Relaxed structures: La3CuGeSe7

One point defect at a time was put into La3CuGeSe7: Ge-on-Se antisite (site 2 of 3); Se vacancy (site 3 of 3); Cu interstitial. The perfect cell has 24 atoms. Its lattice was held, and the atoms relaxed.

A neutral Ge-on-Se antisite (site 2 of 3) in La3CuGeSe7 (P63), 24-atom cell, spin-polarized, relaxed in PBE (VASP):
24
Lattice="0 0 6.2068 10.8051 0 0 5.4025 9.3575 0" pbc="T T T"
Se 10.814 6.259 0.321
Se 5.739 0.935 0.546
Se 3.293 3.855 0.634
Se 7.094 4.513 0.567
Cu 10.821 0.104 2.027
La 8.135 2.116 2.142
Se 7.226 7.837 2.085
Se 13.991 8.518 2.06
La 3.197 1.134 2.236
Ge 11.237 2.475 2.193
La 4.839 6.022 2.178
Ge 10.823 6.218 2.677
Se 5.385 3.126 3.459
Se 9.129 4.8 3.629
Se 12.877 5.478 3.678
Se 10.457 8.383 3.674
Cu 0.003 0 5.062
Se 2.237 0.829 5.231
Se 8.969 1.528 5.15
Se 5.014 6.991 5.176
La 11.364 3.305 5.309
La 8.008 7.201 5.276
La 13.069 8.176 5.273
Ge 5.366 3.128 5.821

A neutral Se vacancy (site 3 of 3) in La3CuGeSe7 (P63), 24-atom cell, relaxed in PBE (VASP):
23
Lattice="0 0 6.2068 10.8051 0 0 5.4025 9.3575 0" pbc="T T T"
Se 10.874 6.19 0.36
Se 5.724 0.994 0.514
Se 7.137 4.492 0.495
Cu 0.021 0.025 2.003
Se 11.234 2.386 2.023
La 8.112 2.131 2.107
Se 7.285 7.868 2.144
Se 14.015 8.475 2.062
La 3.224 1.161 2.209
La 4.983 6.008 2.155
Ge 10.843 6.194 2.726
Se 5.321 3.163 3.473
Se 9.075 4.862 3.661
Se 12.922 5.37 3.651
Se 10.492 8.37 3.696
Se 8.941 1.479 5.128
Cu 0.033 0.003 5.168
Se 2.271 0.908 5.239
La 11.229 3.296 5.224
Se 5.049 6.978 5.196
La 8.047 7.211 5.347
La 13.072 8.151 5.29
Ge 5.029 3.302 5.96

A neutral Cu interstitial in La3CuGeSe7 (P63), 24-atom cell, relaxed in PBE (VASP):
25
Lattice="0 0 6.2068 10.8051 0 0 5.4025 9.3575 0" pbc="T T T"
Se 10.851 6.261 0.216
Se 5.671 0.834 0.633
Se 3.284 3.949 0.6
Se 7.09 4.408 0.695
Cu 10.812 0.027 1.962
Se 7.3 7.92 2.023
Se 13.999 8.463 2.012
Se 11.101 2.409 2.062
La 4.869 6.052 2.137
La 3.082 1.277 2.205
La 8.151 2.028 2.237
Ge 10.795 6.297 2.658
Se 5.431 3.126 3.479
Se 12.908 5.396 3.648
Se 10.569 8.584 3.614
Se 8.912 4.871 3.686
Cu 6.628 4.993 4.546
Cu 5.442 9.355 5.039
Se 5.18 6.955 5.119
Se 2.211 0.992 5.155
Se 8.929 1.425 5.182
La 13.082 8.054 5.215
La 11.238 3.397 5.257
La 8.259 7.47 5.279
Ge 5.306 3.009 5.909
